Crystal record: Nb3FeCo3B7 (Cmcm)

The starting structure is that of Nb3Co4B7 (Cmcm), with the Co on one of its sites replaced by Fe.

Method
VASP relaxed the atoms and the lattice in PBE, with PBE PAW potentials (B, Fe_pv, Co, Nb_pv), a 520 eV cutoff, Gaussian smearing of 0.1 eV and 8×3×8 k-points along the computed cell's own vectors. The spins are collinear and spin–orbit coupling is left out, so no moment has an orbital part. An atom's moment is the part within a sphere round it, so the atoms' moments needn't add up to the cell's.

Computing times, on virtual CPUs of a shared Intel Xeon server
Method | k-points | Work | Runs | Total CPU time
PBE (VASP) | 8×3×8 | 1 cell of 28 atoms, relaxed | 4 | 6.5 h
A total includes any relaxation, mostly from another method's geometry, and further runs for band edges, spin states, other properties or references, whose cells and meshes can differ.

The PBE formation energy is against the pure elements, each relaxed by the same method, and has no fitted corrections. In a test on known compounds, such values lay typically 0.05 eV per atom from measured enthalpies, and over 0.18 in one case of ten. It doesn't show whether the crystal is stable against other compounds.

Results
Net spin moment of the 28-atom cell: PBE gives 0.00 μB
Formation energy: PBE gives −0.604 eV/atom
Volume: PBE gives 9.35 Å³ per atom

In PBE the state given has no atom with a moment of 0.1 μB or more, and no gap or one of under 0.1 eV. Its spins started with sizes of 3 μB on Fe and 2.5 μB on Co. The crystal was first relaxed from a start with parallel spins, and two other patterns of signs were then tried at that geometry. Both ended with much the same moments as the first. An order that wasn't tried may lie lower. The relaxation kept the symmetry of the atoms and their starting spins. Any distortions of under 0.02 Å were then averaged out.

Structure
The crystal is orthorhombic, Cmcm (No. 63), with a = 3.211 Å, b = 18.360 Å, c = 8.880 Å. These and the sites are of the conventional cell, and the computed one has 28 atoms.

Element | Site | Position | Spin moment in PBE (μB)
B | 4c | 0, 0.0442, 1/4 | 0.00
B | 8f | 0, 0.1093, 0.6491 | 0.00
B | 8f | 0, 0.7100, 0.1444 | 0.00
B | 8f | 0, 0.0154, 0.5939 | 0.00
Fe | 4c | 0, 0.4581, 1/4 | 0.00
Co | 4c | 0, 0.1563, 1/4 | 0.00
Co | 8f | 0, 0.1989, 0.5050 | 0.00
Nb | 4c | 0, 0.3022, 1/4 | 0.00
Nb | 8f | 0, 0.5812, 0.0550 | 0.00